Tetragonal CrCuTe2 from first principles

This crystal was derived from SnCuSe2 (P4/mmm; itself made from AgSnS2 by substitution) by replacing Sn by Pb, then replacing Se by Te, then replacing Pb by Cr.

How was it computed?
The geometry is from PBEsol (Quantum ESPRESSO, 45 Ry cutoff) under symmetry constraints. Single-point runs followed with r2SCAN (our DFT code). Values from the machine-learned potential PET-OMat-S follow a separate relaxation.

Computing times, on virtual CPUs of a shared Intel Xeon (Granite Rapids) server
Method | k-points | One run
PBEsol (Quantum ESPRESSO) | 8×8×6 | 91 s on 4 CPUs
r2SCAN (our DFT code) | 8×8×6 | not given
PET-OMat-S | n/a | under 1 s on 1 CPU
One run is the wall time to compute the 4-atom cell from scratch, at fixed geometry with those k-points, plus any analysis of its bands, orbitals and charges, which differs between methods.

A machine-learned potential finds that this structure, once disturbed, distorts and gains at least 13 meV per atom. The density of states is a broadened average over interpolated bands, and can be 20% or more from the value at the Fermi level itself. In a related crystal, the density of states at E_F and mean Fermi velocity still moved on a denser k-mesh. The Fermi velocity is from interpolated bands, which at times puts it 10 to 20% too low. The spins were started parallel, and another order may lie lower.

Where are the atoms?
The crystal is tetragonal (P4/mmm). Its primitive cell in JSON:
{"lattice_angstrom": [[3.898, 0.0, 0.0], [0.0, 3.898, 0.0], [0.0, 0.0, 5.5088]], "species": ["Cu", "Te", "Te", "Cr"], "fractional": [[0.0, 0.0, 0.0], [0.0, 0.0, 0.5], [0.5, 0.5, 0.0], [0.5, 0.5, 0.5]]}

What does the calculation predict?
Property | PBEsol | PET-OMat-S | r2SCAN
Formation energy (eV/atom) | 0.089 | 0.018 | n/a
Spin moment per atom (μB) | 0.90 | n/a | 0.90
Volume per atom (Å³) | 20.93 | 22.06 | n/a
Bulk modulus (GPa) | n/a | 63 | n/a
Density of states at E_F (states/eV per atom) | 0.54 | n/a | 0.47
Mean Fermi velocity (10⁵ m/s) | 6.3 | n/a | 6.9

It has no band gap in PBEsol, and the states at the Fermi level are mainly Te p and Cr d.

What is known of its stability?
At 0 K, PET-OMat-S finds a vibration that is very soft or unstable. In PBEsol it is unstable against its elements.